Relaxed structures: Cr3Te4

Films of Cr3Te4 with (001) faces were cut to different thicknesses. Each has the bulk's composition, and bare surfaces. The in-plane lattice was held at the bulk's, and all atoms relaxed.

Cr3Te4 (C2/m), spin-polarized, relaxed in PBE:
{"group": "C2/m", "cell": {"a": 14.105, "b": 4.0, "c": 6.971, "beta": 118.23}, "sites": [["Cr", "2a", 0, 0, 0], ["Cr", "4i", 0.2409, 0.5, 0.7212], ["Te", "4i", 0.1209, 0, 0.4528], ["Te", "4i", 0.1334, 0.5, 0.9737]]}

The (001) surface of Cr3Te4 (C2/m), 6.1 Å film, spin-polarized, relaxed in PBE:
7
Lattice="3.9998 0 0 -1.9999 7.0522 0 0 0 18.5625" pbc="T T F"
Te 2 2.391 6.984
Te 0 5.459 8.169
Cr 2 0.915 8.998
Cr 2 3.755 9.281
Cr 2 6.596 9.564
Te 0 2.052 10.393
Te 2 5.12 11.579

The (001) surface of Cr3Te4 (C2/m), 12.3 Å film, spin-polarized, relaxed in PBE:
14
Lattice="3.9998 0 0 -1.9999 7.0522 0 0 0 24.7044" pbc="T T F"
Te 2 3.388 6.619
Cr 2 1.111 7.828
Te 0 5.723 9.065
Cr 2 3.816 9.272
Te 0 1.816 9.531
Cr 2 6.499 10.999
Te 2 3.977 12.059
Te 2 0.237 12.645
Cr 0 4.767 13.705
Te 0 2.398 15.174
Cr 2 0.398 15.432
Te 2 5.543 15.64
Cr 2 3.103 16.877
Te 2 0.826 18.085

The (001) surface of Cr3Te4 (C2/m), 18.4 Å film, spin-polarized, relaxed in PBE:
21
Lattice="3.9998 0 0 -1.9999 7.0522 0 0 0 30.8463" pbc="T T F"
Te 2 3.393 6.624
Cr 2 1.115 7.83
Te 0 5.726 9.065
Cr 2 3.821 9.276
Te 0 1.819 9.533
Cr 2 6.503 10.999
Te 2 3.975 12.062
Te 2 0.247 12.644
Cr 0 4.778 13.71
Te 0 2.426 15.263
Cr 2 0.458 15.423
Te 2 5.543 15.584
Cr 2 3.191 17.137
Te 2 0.67 18.202
Te 0 3.994 18.784
Cr 0 1.466 19.848
Te 2 6.15 21.313
Cr 0 4.149 21.57
Te 2 2.243 21.781
Cr 0 6.854 23.016
Te 0 4.577 24.223
